Crystal record: Cs2KCoC6N6 (Fm-3m)

This crystal was derived from Cs2LiCoC6N6 (Fm-3m) by replacing Li by K.

How was it computed?
VASP relaxed the cell in HSE06, with PBE PAW potentials (C, N, K_sv, Co, Cs_sv), a 520 eV cutoff, Gaussian smearing of 0.02 eV, 25% exact exchange screened at 0.2 1/Å, and energies, forces and stresses corrected to twice the k-points along each axis by r2SCAN's change. A copy was also relaxed with r2SCAN (VASP).

Computing times, on virtual CPUs of a shared Intel Xeon server
Method | k-points | One run
HSE06 (VASP) | 2×2×2 | not given
r2SCAN (VASP) | 4×4×4 | not given
rSCAN (VASP) | 4×4×4 | not given
DD-r2SCANH (VASP) | 2×2×2 | not given
PBEsol+DMFT (w2dynamics) | 6×6×6 | 17 min on 8 CPUs
One run is the wall time to compute the 16-atom cell from scratch, at fixed geometry with those k-points, plus any analysis of its bands, orbitals and charges, which differs between methods. One run of DD-r2SCANH (VASP) leaves out the run for its permittivity. Semilocal runs correct the energies, forces and stresses of HSE06 (VASP) for a coarse k-mesh, and a single run's time leaves them out. DMFT's k-points and times are for primitive cells, which can have fewer atoms, and one run covers its bands and all the iterations of its loop.

A machine-learned potential finds that this structure, once disturbed, distorts and gains at least 30 meV per atom. The properties listed below are for a state with no moment on Co. The formation energy's elemental references include diamond-cubic C. The HSE06 k-mesh is coarse, which can put its gap about 0.05 eV off.

Where are the atoms?
The crystal is cubic (Fm-3m). Its primitive cell in fractional coordinates:
a, b, c = 8.174, 8.174, 8.174 Å; α, β, γ = 60°, 60°, 60°
K 0 0 0
C 0.6619 0.3381 0.3381
C 0.3381 0.6619 0.6619
C 0.3381 0.6619 0.3381
C 0.6619 0.3381 0.6619
C 0.3381 0.3381 0.6619
C 0.6619 0.6619 0.3381
N 0.7624 0.2376 0.2376
N 0.2376 0.7624 0.7624
N 0.2376 0.7624 0.2376
N 0.7624 0.2376 0.7624
N 0.2376 0.2376 0.7624
N 0.7624 0.7624 0.2376
Co 0.5 0.5 0.5
Cs 0.25 0.25 0.25
Cs 0.75 0.75 0.75

What is known of its stability?
At 0 K, PBEsol in the program VASP finds it unstable, with imaginary vibration at the zone centre (down to 83i cm⁻¹).

What does the calculation predict?
Method | Band gap (eV) | Formation energy (eV/atom) | Volume per atom (Å³)
HSE06 | 6.83 | −0.191 | 24.14
r2SCAN | 4.91 | −0.270 | 23.65

In HSE06 the valence edge is mainly Co d and N p. The hybrid DD-r2SCANH in the program VASP disagrees on the band gap, giving 9.58 eV. Dynamical mean-field theory (PBEsol+DMFT in w2dynamics; U = 8.1 eV and J = 0.88 eV on Co d; a static U of 6 eV on N p) describes the paramagnet at 600 K. Such results depend on U and J, and a gap is typically 0.6 eV off. The paramagnet is an insulator, whose states are 63% Co d just below the gap and 38% just above. It has a gap of about 4.5 eV and no large unscreened d moment.